Relaxed structures: SrO

A uniaxial stress strained SrO along [001]. Positive strain is tensile. The atoms and the rest of the lattice relaxed, so that the only stress is the imposed one.

SrO (Fm-3m), relaxed in mBEEF (VASP):
{"group": "Fm-3m", "cell": {"a": 5.193}, "sites": [["O", "4b", 0, 0, 0.5], ["Sr", "4a", 0, 0, 0]]}

SrO (Fm-3m), +0.75% uniaxial strain along [001], relaxed in r2SCAN (VASP):
{"group": "I4/mmm", "cell": {"a": 3.65, "c": 5.208}, "sites": [["O", "2b", 0, 0, 0.5], ["Sr", "2a", 0, 0, 0]]}

SrO (Fm-3m), +0.75% uniaxial strain along [001], relaxed in PBEsol (Quantum ESPRESSO):
{"group": "I4/mmm", "cell": {"a": 3.617, "c": 5.161}, "sites": [["O", "2b", 0, 0, 0.5], ["Sr", "2a", 0, 0, 0]]}

SrO (Fm-3m), +0.75% uniaxial strain along [001], relaxed in LDA (ABINIT):
{"group": "I4/mmm", "cell": {"a": 3.573, "c": 5.1}, "sites": [["O", "2b", 0, 0, 0.5], ["Sr", "2a", 0, 0, 0]]}

SrO (Fm-3m), +0.75% uniaxial strain along [001], relaxed in mBEEF (VASP):
{"group": "I4/mmm", "cell": {"a": 3.666, "c": 5.232}, "sites": [["O", "2b", 0, 0, 0.5], ["Sr", "2a", 0, 0, 0]]}

SrO (Fm-3m), +0.75% uniaxial strain along [001], relaxed in SCAN (GPAW):
{"group": "I4/mmm", "cell": {"a": 3.643, "c": 5.199}, "sites": [["O", "2b", 0, 0, 0.5], ["Sr", "2a", 0, 0, 0]]}

SrO (Fm-3m), +1.5% uniaxial strain along [001], relaxed in r2SCAN (VASP):
{"group": "I4/mmm", "cell": {"a": 3.644, "c": 5.247}, "sites": [["O", "2b", 0, 0, 0.5], ["Sr", "2a", 0, 0, 0]]}

SrO (Fm-3m), +1.5% uniaxial strain along [001], relaxed in PBEsol (Quantum ESPRESSO):
{"group": "I4/mmm", "cell": {"a": 3.612, "c": 5.2}, "sites": [["O", "2b", 0, 0, 0.5], ["Sr", "2a", 0, 0, 0]]}

SrO (Fm-3m), +1.5% uniaxial strain along [001], relaxed in LDA (ABINIT):
{"group": "I4/mmm", "cell": {"a": 3.568, "c": 5.138}, "sites": [["O", "2b", 0, 0, 0.5], ["Sr", "2a", 0, 0, 0]]}

SrO (Fm-3m), +1.5% uniaxial strain along [001], relaxed in mBEEF (VASP):
{"group": "I4/mmm", "cell": {"a": 3.661, "c": 5.271}, "sites": [["O", "2b", 0, 0, 0.5], ["Sr", "2a", 0, 0, 0]]}

SrO (Fm-3m), +1.5% uniaxial strain along [001], relaxed in SCAN (GPAW):
{"group": "I4/mmm", "cell": {"a": 3.638, "c": 5.237}, "sites": [["O", "2b", 0, 0, 0.5], ["Sr", "2a", 0, 0, 0]]}

SrO (Fm-3m), +2.25% uniaxial strain along [001], relaxed in r2SCAN (VASP):
{"group": "I4/mmm", "cell": {"a": 3.639, "c": 5.286}, "sites": [["O", "2b", 0, 0, 0.5], ["Sr", "2a", 0, 0, 0]]}

SrO (Fm-3m), +2.25% uniaxial strain along [001], relaxed in PBEsol (Quantum ESPRESSO):
{"group": "I4/mmm", "cell": {"a": 3.606, "c": 5.238}, "sites": [["O", "2b", 0, 0, 0.5], ["Sr", "2a", 0, 0, 0]]}

SrO (Fm-3m), +2.25% uniaxial strain along [001], relaxed in LDA (ABINIT):
{"group": "I4/mmm", "cell": {"a": 3.563, "c": 5.176}, "sites": [["O", "2b", 0, 0, 0.5], ["Sr", "2a", 0, 0, 0]]}

SrO (Fm-3m), +2.25% uniaxial strain along [001], relaxed in mBEEF (VASP):
{"group": "I4/mmm", "cell": {"a": 3.655, "c": 5.31}, "sites": [["O", "2b", 0, 0, 0.5], ["Sr", "2a", 0, 0, 0]]}

SrO (Fm-3m), +2.25% uniaxial strain along [001], relaxed in SCAN (GPAW):
{"group": "I4/mmm", "cell": {"a": 3.633, "c": 5.276}, "sites": [["O", "2b", 0, 0, 0.5], ["Sr", "2a", 0, 0, 0]]}

SrO (Fm-3m), +2.25% uniaxial strain along [001], other dimensions held, relaxed in r2SCAN (VASP):
{"group": "I4/mmm", "cell": {"a": 3.655, "c": 5.286}, "sites": [["O", "2b", 0, 0, 0.5], ["Sr", "2a", 0, 0, 0]]}

SrO (Fm-3m), +2.25% uniaxial strain along [001], other dimensions held, relaxed in PBEsol (Quantum ESPRESSO):
{"group": "I4/mmm", "cell": {"a": 3.623, "c": 5.238}, "sites": [["O", "2b", 0, 0, 0.5], ["Sr", "2a", 0, 0, 0]]}

SrO (Fm-3m), +2.25% uniaxial strain along [001], other dimensions held, relaxed in LDA (ABINIT):
{"group": "I4/mmm", "cell": {"a": 3.579, "c": 5.176}, "sites": [["O", "2b", 0, 0, 0.5], ["Sr", "2a", 0, 0, 0]]}

SrO (Fm-3m), +2.25% uniaxial strain along [001], other dimensions held, relaxed in mBEEF (VASP):
{"group": "I4/mmm", "cell": {"a": 3.672, "c": 5.31}, "sites": [["O", "2b", 0, 0, 0.5], ["Sr", "2a", 0, 0, 0]]}

SrO (Fm-3m), +2.25% uniaxial strain along [001], other dimensions held, relaxed in SCAN (GPAW):
{"group": "I4/mmm", "cell": {"a": 3.649, "c": 5.276}, "sites": [["O", "2b", 0, 0, 0.5], ["Sr", "2a", 0, 0, 0]]}
